Computed properties of Zr3Pd2Ni2Sb4 (Pm)

This crystal was derived from Zr3Pd2Ni2Bi4 (Pm) by replacing Bi by Sb.

Method
The geometry is from r2SCAN (VASP, 450 eV cutoff) under symmetry constraints. Single-point runs followed with the hybrid HSE06 (VASP). Values from PBEsol (VASP) and the machine-learned potential PET-OMat-S follow a separate relaxation.

Computing times, on virtual CPUs of a shared Intel Xeon server
Method | k-points | One run
r2SCAN (VASP) | 4×7×4 | not given
PBEsol (VASP) | 4×7×4 | not given
TM (VASP) | 4×7×4 | not given
HSE06 (VASP) | 6×8×6 | not given
PET-OMat-S | n/a | under 1 s on 1 CPU
PBEsol+DMFT (w2dynamics) | 8×6×4 | 19 min on 16 CPUs
One run is the wall time to compute the 11-atom cell from scratch, at fixed geometry with those k-points, plus any analysis of its bands, orbitals and charges, which differs between methods. HSE06 (VASP) takes its exact exchange from every second k-point along each axis. DMFT's k-points and times are for primitive cells, which can have fewer atoms, and one run covers its bands and all the iterations of its loop.

An atom moved by 0.9 Å as the cell relaxed, so its bonds may not be those that it was built with. The properties listed below are for a state with no moment on Ni. HSE06 tends to make a metal's bands too wide and its moments too large, so a GGA is often nearer to measurement. The density of states is a broadened average over interpolated bands, and can be 20% or more from the value at the Fermi level itself.

Properties
Property | Method and value
Formation energy (eV/atom) | r2SCAN gives −0.682, PBEsol gives −0.664, PET-OMat-S gives −0.617
Volume per atom (Å³) | r2SCAN gives 20.04, PBEsol gives 19.48, PET-OMat-S gives 20.31
Bulk modulus (GPa) | PET-OMat-S gives 103
Density of states within 0.4 eV of E_F (states/eV per atom) | r2SCAN gives 0.37, HSE06 gives 0.26, PBEsol gives 0.43

It has no band gap in r2SCAN, and the states at the Fermi level are mainly Zr d and Ni d. It has none in HSE06 either. Dynamical mean-field theory (PBEsol+DMFT in w2dynamics; U = 8.5 eV and J = 0.93 eV on Ni d; U = 5.1 eV and J = 0.7 eV on Pd d; a static U of 2 eV on Sb p) describes the paramagnet at 600 K. Such results depend on U and J, and some true Mott insulators stay metals. The paramagnet is a Fermi liquid. It has a mass enhancement of 1.1 and no large unscreened d moment.

Stability
At 0 K, PET-OMat-S finds no imaginary vibration in a supercell of 44 atoms.

Structure
The crystal is monoclinic (Pm). Its primitive cell in extended XYZ format, in Å:
11
Lattice="6.9101 0 0.1719 0 4.1476 0 -0.1606 0 7.6868" pbc="T T T"
Ni 4.333 0 2.516
Ni 2.824 2.074 1.589
Zr 0.24 0 0.416
Zr 3.71 0 7.487
Zr 3.343 2.074 4.317
Pd 1.097 0 5.311
Pd 5.823 2.074 6.499
Sb 5.331 0 4.903
Sb 1.758 0 2.775
Sb 5.37 2.074 1.532
Sb 1.756 2.074 6.85